Relaxed structures: Sn2GeSi

Biaxial strain was applied to Sn2GeSi in the (001) plane. Positive strain is tensile. Indices refer to the conventional cell of the ordered crystal (Pmm2). On the tetragonal axes of the simpler crystal in which Ge and Sn aren't told apart, (001) is of the type {001}. The atoms and the rest of the lattice relaxed, so that the only stress is the imposed one.

Sn2GeSi (Pmm2), relaxed in AM05 (VASP):
{"group": "Pmm2", "cell": {"a": 4.245, "b": 4.305, "c": 6.116}, "sites": [["Ge", "1b", 0, 0.5, 0.7293], ["Si", "1d", 0.5, 0.5, 0.5155], ["Sn", "1a", 0, 0, 0.9814], ["Sn", "1c", 0.5, 0, 0.2738]]}

Sn2GeSi (Pmm2), relaxed in r2SCAN+D3(BJ) (our DFT code):
{"group": "Pmm2", "cell": {"a": 4.225, "b": 4.279, "c": 6.09}, "sites": [["Ge", "1b", 0, 0.5, 0.7292], ["Si", "1d", 0.5, 0.5, 0.5157], ["Sn", "1a", 0, 0, 0.9813], ["Sn", "1c", 0.5, 0, 0.2738]]}

Sn2GeSi (Pmm2), relaxed in r2SCAN-L (VASP):
{"group": "Pmm2", "cell": {"a": 4.254, "b": 4.307, "c": 6.12}, "sites": [["Ge", "1b", 0, 0.5, 0.7286], ["Si", "1d", 0.5, 0.5, 0.5155], ["Sn", "1a", 0, 0, 0.9815], ["Sn", "1c", 0.5, 0, 0.2745]]}

Sn2GeSi (Pmm2), relaxed in HSE06 (our DFT code):
{"group": "Pmm2", "cell": {"a": 4.243, "b": 4.295, "c": 6.103}, "sites": [["Ge", "1b", 0, 0.5, 0.7295], ["Si", "1d", 0.5, 0.5, 0.5153], ["Sn", "1a", 0, 0, 0.9819], ["Sn", "1c", 0.5, 0, 0.2733]]}

Sn2GeSi (Pmm2), relaxed in LDA (CP2K):
{"group": "Pmm2", "cell": {"a": 4.179, "b": 4.224, "c": 5.986}, "sites": [["Ge", "1b", 0, 0.5, 0.7304], ["Si", "1d", 0.5, 0.5, 0.5149], ["Sn", "1a", 0, 0, 0.983], ["Sn", "1c", 0.5, 0, 0.2717]]}

Sn2GeSi (Pmm2), -0.75% biaxial strain in the (001) plane, relaxed in r2SCAN (our DFT code):
{"group": "Pmm2", "cell": {"a": 4.21, "b": 4.266, "c": 6.153}, "sites": [["Ge", "1b", 0, 0.5, 0.7292], ["Si", "1d", 0.5, 0.5, 0.5157], ["Sn", "1a", 0, 0, 0.9813], ["Sn", "1c", 0.5, 0, 0.2738]]}

Sn2GeSi (Pmm2), -0.75% biaxial strain in the (001) plane, relaxed in AM05 (VASP):
{"group": "Pmm2", "cell": {"a": 4.213, "b": 4.273, "c": 6.155}, "sites": [["Ge", "1b", 0, 0.5, 0.7292], ["Si", "1d", 0.5, 0.5, 0.5156], ["Sn", "1a", 0, 0, 0.9814], ["Sn", "1c", 0.5, 0, 0.2737]]}

Sn2GeSi (Pmm2), -0.75% biaxial strain in the (001) plane, relaxed in r2SCAN+D3(BJ) (our DFT code):
{"group": "Pmm2", "cell": {"a": 4.193, "b": 4.247, "c": 6.127}, "sites": [["Ge", "1b", 0, 0.5, 0.7291], ["Si", "1d", 0.5, 0.5, 0.5159], ["Sn", "1a", 0, 0, 0.9812], ["Sn", "1c", 0.5, 0, 0.2738]]}

Sn2GeSi (Pmm2), -0.75% biaxial strain in the (001) plane, relaxed in r2SCAN-L (VASP):
{"group": "Pmm2", "cell": {"a": 4.221, "b": 4.273, "c": 6.154}, "sites": [["Ge", "1b", 0, 0.5, 0.7286], ["Si", "1d", 0.5, 0.5, 0.5157], ["Sn", "1a", 0, 0, 0.9814], ["Sn", "1c", 0.5, 0, 0.2743]]}

Sn2GeSi (Pmm2), -0.75% biaxial strain in the (001) plane, relaxed in HSE06 (our DFT code):
{"group": "Pmm2", "cell": {"a": 4.21, "b": 4.263, "c": 6.139}, "sites": [["Ge", "1b", 0, 0.5, 0.7294], ["Si", "1d", 0.5, 0.5, 0.5155], ["Sn", "1a", 0, 0, 0.9818], ["Sn", "1c", 0.5, 0, 0.2733]]}

Sn2GeSi (Pmm2), -0.75% biaxial strain in the (001) plane, relaxed in LDA (CP2K):
{"group": "Pmm2", "cell": {"a": 4.148, "b": 4.192, "c": 6.023}, "sites": [["Ge", "1b", 0, 0.5, 0.7304], ["Si", "1d", 0.5, 0.5, 0.515], ["Sn", "1a", 0, 0, 0.983], ["Sn", "1c", 0.5, 0, 0.2717]]}

Sn2GeSi (Pmm2), +0.75% biaxial strain in the (001) plane, relaxed in r2SCAN (our DFT code):
{"group": "Pmm2", "cell": {"a": 4.274, "b": 4.33, "c": 6.079}, "sites": [["Ge", "1b", 0, 0.5, 0.7294], ["Si", "1d", 0.5, 0.5, 0.5155], ["Sn", "1a", 0, 0, 0.9814], ["Sn", "1c", 0.5, 0, 0.2738]]}

Sn2GeSi (Pmm2), +0.75% biaxial strain in the (001) plane, relaxed in AM05 (VASP):
{"group": "Pmm2", "cell": {"a": 4.277, "b": 4.337, "c": 6.076}, "sites": [["Ge", "1b", 0, 0.5, 0.7293], ["Si", "1d", 0.5, 0.5, 0.5154], ["Sn", "1a", 0, 0, 0.9814], ["Sn", "1c", 0.5, 0, 0.2738]]}

Sn2GeSi (Pmm2), +0.75% biaxial strain in the (001) plane, relaxed in r2SCAN+D3(BJ) (our DFT code):
{"group": "Pmm2", "cell": {"a": 4.257, "b": 4.312, "c": 6.052}, "sites": [["Ge", "1b", 0, 0.5, 0.7293], ["Si", "1d", 0.5, 0.5, 0.5156], ["Sn", "1a", 0, 0, 0.9813], ["Sn", "1c", 0.5, 0, 0.2738]]}

Sn2GeSi (Pmm2), +0.75% biaxial strain in the (001) plane, relaxed in r2SCAN-L (VASP):
{"group": "Pmm2", "cell": {"a": 4.285, "b": 4.337, "c": 6.092}, "sites": [["Ge", "1b", 0, 0.5, 0.7287], ["Si", "1d", 0.5, 0.5, 0.5154], ["Sn", "1a", 0, 0, 0.9815], ["Sn", "1c", 0.5, 0, 0.2744]]}

Sn2GeSi (Pmm2), +0.75% biaxial strain in the (001) plane, relaxed in HSE06 (our DFT code):
{"group": "Pmm2", "cell": {"a": 4.274, "b": 4.327, "c": 6.067}, "sites": [["Ge", "1b", 0, 0.5, 0.7296], ["Si", "1d", 0.5, 0.5, 0.5152], ["Sn", "1a", 0, 0, 0.9819], ["Sn", "1c", 0.5, 0, 0.2734]]}

Sn2GeSi (Pmm2), +0.75% biaxial strain in the (001) plane, relaxed in LDA (CP2K):
{"group": "Pmm2", "cell": {"a": 4.211, "b": 4.256, "c": 5.948}, "sites": [["Ge", "1b", 0, 0.5, 0.7304], ["Si", "1d", 0.5, 0.5, 0.5148], ["Sn", "1a", 0, 0, 0.983], ["Sn", "1c", 0.5, 0, 0.2718]]}

Sn2GeSi (Pmm2), +1.5% biaxial strain in the (001) plane, relaxed in r2SCAN (our DFT code):
{"group": "Pmm2", "cell": {"a": 4.306, "b": 4.363, "c": 6.041}, "sites": [["Ge", "1b", 0, 0.5, 0.7294], ["Si", "1d", 0.5, 0.5, 0.5154], ["Sn", "1a", 0, 0, 0.9814], ["Sn", "1c", 0.5, 0, 0.2738]]}

Sn2GeSi (Pmm2), +1.5% biaxial strain in the (001) plane, relaxed in AM05 (VASP):
{"group": "Pmm2", "cell": {"a": 4.309, "b": 4.37, "c": 6.035}, "sites": [["Ge", "1b", 0, 0.5, 0.7293], ["Si", "1d", 0.5, 0.5, 0.5154], ["Sn", "1a", 0, 0, 0.9815], ["Sn", "1c", 0.5, 0, 0.2738]]}

Sn2GeSi (Pmm2), +1.5% biaxial strain in the (001) plane, relaxed in r2SCAN+D3(BJ) (our DFT code):
{"group": "Pmm2", "cell": {"a": 4.288, "b": 4.344, "c": 6.014}, "sites": [["Ge", "1b", 0, 0.5, 0.7294], ["Si", "1d", 0.5, 0.5, 0.5154], ["Sn", "1a", 0, 0, 0.9814], ["Sn", "1c", 0.5, 0, 0.2738]]}

Sn2GeSi (Pmm2), +1.5% biaxial strain in the (001) plane, relaxed in HSE06 (our DFT code):
{"group": "Pmm2", "cell": {"a": 4.306, "b": 4.36, "c": 6.031}, "sites": [["Ge", "1b", 0, 0.5, 0.7297], ["Si", "1d", 0.5, 0.5, 0.5151], ["Sn", "1a", 0, 0, 0.9819], ["Sn", "1c", 0.5, 0, 0.2734]]}

Sn2GeSi (Pmm2), +1.5% biaxial strain in the (001) plane, relaxed in LDA (CP2K):
{"group": "Pmm2", "cell": {"a": 4.242, "b": 4.287, "c": 5.91}, "sites": [["Ge", "1b", 0, 0.5, 0.7304], ["Si", "1d", 0.5, 0.5, 0.5147], ["Sn", "1a", 0, 0, 0.983], ["Sn", "1c", 0.5, 0, 0.2718]]}

Sn2GeSi (Pmm2), +1.5% biaxial strain in the (001) plane, other dimensions held, relaxed in r2SCAN (our DFT code):
{"group": "Pmm2", "cell": {"a": 4.306, "b": 4.363, "c": 6.116}, "sites": [["Ge", "1b", 0, 0.5, 0.7297], ["Si", "1d", 0.5, 0.5, 0.5152], ["Sn", "1a", 0, 0, 0.9816], ["Sn", "1c", 0.5, 0, 0.2735]]}

Sn2GeSi (Pmm2), +1.5% biaxial strain in the (001) plane, other dimensions held, relaxed in AM05 (VASP):
{"group": "Pmm2", "cell": {"a": 4.309, "b": 4.37, "c": 6.115}, "sites": [["Ge", "1b", 0, 0.5, 0.7296], ["Si", "1d", 0.5, 0.5, 0.5152], ["Sn", "1a", 0, 0, 0.9817], ["Sn", "1c", 0.5, 0, 0.2736]]}

Sn2GeSi (Pmm2), +1.5% biaxial strain in the (001) plane, other dimensions held, relaxed in r2SCAN+D3(BJ) (our DFT code):
{"group": "Pmm2", "cell": {"a": 4.288, "b": 4.344, "c": 6.09}, "sites": [["Ge", "1b", 0, 0.5, 0.7297], ["Si", "1d", 0.5, 0.5, 0.5152], ["Sn", "1a", 0, 0, 0.9816], ["Sn", "1c", 0.5, 0, 0.2735]]}

Sn2GeSi (Pmm2), +1.5% biaxial strain in the (001) plane, other dimensions held, relaxed in HSE06 (our DFT code):
{"group": "Pmm2", "cell": {"a": 4.306, "b": 4.36, "c": 6.103}, "sites": [["Ge", "1b", 0, 0.5, 0.7299], ["Si", "1d", 0.5, 0.5, 0.5149], ["Sn", "1a", 0, 0, 0.9821], ["Sn", "1c", 0.5, 0, 0.2731]]}

Sn2GeSi (Pmm2), +1.5% biaxial strain in the (001) plane, other dimensions held, relaxed in LDA (CP2K):
{"group": "Pmm2", "cell": {"a": 4.242, "b": 4.287, "c": 5.986}, "sites": [["Ge", "1b", 0, 0.5, 0.7307], ["Si", "1d", 0.5, 0.5, 0.5145], ["Sn", "1a", 0, 0, 0.9832], ["Sn", "1c", 0.5, 0, 0.2716]]}
